Relaxed structures: NbS2Br2

In a sheet of NbS2Br2, every Br atom was replaced by Cl or I. Each began in the structure of NbS2Br2, and the atoms and the in-plane lattice relaxed within its symmetry.

A sheet of NbS2Br2, relaxed in r2SCAN (VASP):
10
Lattice="6.5927 0.0242 0 -3.2478 5.7372 0 0 0 17.0795" pbc="T T F"
S 3.248 5.595 6.512
Br 3.051 0.639 6.995
Br -0.958 2.967 6.995
S 2.429 4.183 7.675
Nb 5.357 0.742 8.54
Nb -2.012 5.02 8.54
S 0.916 1.578 9.404
Br 4.303 2.795 10.085
Br 0.294 5.122 10.085
S 0.097 0.166 10.567

A sheet of NbS2Cl2, relaxed in r2SCAN (VASP):
10
Lattice="6.3926 -0.0654 0 -3.2265 5.5191 0 0 0 16.9286" pbc="T T F"
S 3.081 5.308 6.436
Cl 2.972 0.532 7.024
Cl -1.011 2.845 7.024
S 2.256 3.885 7.578
Nb 5.153 0.654 8.464
Nb -1.987 4.799 8.464
S 0.91 1.568 9.351
Cl 4.178 2.609 9.904
Cl 0.194 4.921 9.904
S 0.085 0.146 10.493

A sheet of NbS2Cl2, relaxed in PBEsol (VASP):
10
Lattice="6.3164 -0.0836 0 -3.2044 5.4438 0 0 0 16.9286" pbc="T T F"
S 3.028 5.215 6.448
Cl 2.938 0.512 7.032
Cl -1.012 2.805 7.032
S 2.201 3.791 7.598
Nb 5.079 0.635 8.464
Nb -1.967 4.726 8.464
S 0.911 1.569 9.331
Cl 4.124 2.555 9.896
Cl 0.174 4.849 9.896
S 0.084 0.145 10.481

A sheet of NbS2I2, relaxed in r2SCAN (VASP):
10
Lattice="6.8887 0.1617 0 -3.2752 6.0625 0 0 0 17.2235" pbc="T T F"
S 3.514 6.054 6.582
I 3.171 0.799 6.941
I -0.878 3.15 6.941
S 2.694 4.641 7.75
Nb 5.655 0.878 8.612
Nb -2.041 5.346 8.612
S 0.919 1.584 9.473
I 4.491 3.074 10.283
I 0.443 5.425 10.283
S 0.099 0.171 10.642

A sheet of NbS2I2, relaxed in PBEsol (VASP):
10
Lattice="6.7819 0.1343 0 -3.246 5.9562 0 0 0 17.2235" pbc="T T F"
S 3.446 5.936 6.59
I 3.124 0.779 6.967
I -0.872 3.099 6.967
S 2.62 4.512 7.751
Nb 5.554 0.847 8.612
Nb -2.018 5.243 8.612
S 0.916 1.578 9.472
I 4.408 2.991 10.256
I 0.412 5.311 10.256
S 0.09 0.154 10.634

A sheet of NbS2Cl2, held on the lattice of NbS2Br2, relaxed in r2SCAN (VASP):
10
Lattice="6.5926 0.0243 0 -3.2477 5.7372 0 0 0 17.0795" pbc="T T F"
S 3.273 5.638 6.531
Cl 3.058 0.56 7.126
Cl -1.03 2.933 7.126
S 2.439 4.201 7.657
Nb 5.328 0.759 8.54
Nb -1.983 5.003 8.54
S 0.906 1.56 9.422
Cl 4.375 2.829 9.953
Cl 0.287 5.202 9.953
S 0.072 0.124 10.549

A sheet of NbS2Cl2, held on the lattice of NbS2Br2, relaxed in PBEsol (VASP):
10
Lattice="6.5065 0.0035 0 -3.2231 5.6522 0 0 0 17.0795" pbc="T T F"
S 3.217 5.541 6.541
Cl 3.019 0.54 7.139
Cl -1.028 2.889 7.139
S 2.38 4.1 7.668
Nb 5.244 0.737 8.54
Nb -1.96 4.919 8.54
S 0.903 1.556 9.411
Cl 4.312 2.766 9.941
Cl 0.264 5.116 9.941
S 0.067 0.115 10.538
